Trigonal TiMoAlC from first principles

The starting structure is that of TiVAlC (P-3m1), with V replaced by Mo.

Method
Structure relaxed by PBEsol in a DFT program. Relaxed separately: the machine-learned potential PET-MAD-S 1.6.

Computing times, on virtual CPUs of a shared Intel Xeon (Granite Rapids) server
Method | k-points | One run
PBEsol | 15×15×3 | 41 s on 1 CPU
r2SCAN | 15×15×3 | 27 s on 1 CPU
PET-MAD-S 1.6 | n/a | under 1 s on 1 CPU
One run is the wall time to compute the 8-atom cell from scratch, at fixed geometry with those k-points, plus any analysis of its bands, orbitals and charges, which differs between methods.

The density of states is a broadened average over interpolated bands, and can be 20% or more from the value at the Fermi level itself. The formation energy's elemental references include diamond-cubic C.

Structure
The crystal is trigonal (P-3m1). Its primitive cell in fractional coordinates:
a, b, c = 3.021, 3.021, 13.447 Å; α, β, γ = 90°, 90°, 120°
C 0 0 0.5
C 0 0 0
Al 0.6667 0.3333 0.7536
Al 0.3333 0.6667 0.2464
Ti 0.6667 0.3333 0.4147
Ti 0.3333 0.6667 0.5853
Mo 0.3333 0.6667 0.9129
Mo 0.6667 0.3333 0.0871

Properties
Property | PBEsol | PET-MAD-S 1.6
Formation energy (eV/atom) | −0.520 | −0.511
Volume per atom (Å³) | 13.28 | 13.58
Bulk modulus (GPa) | 173 | 148
Density of states at E_F (states/eV per atom) | 0.30 | n/a
Shear modulus (GPa) | 129 | 110
Highest phonon at Γ (cm⁻¹) | 665 | 631

It has no band gap in PBEsol, and the states at the Fermi level are mainly Mo d and Ti d.

Stability
At 0 K, PBEsol finds no imaginary vibration at the zone centre.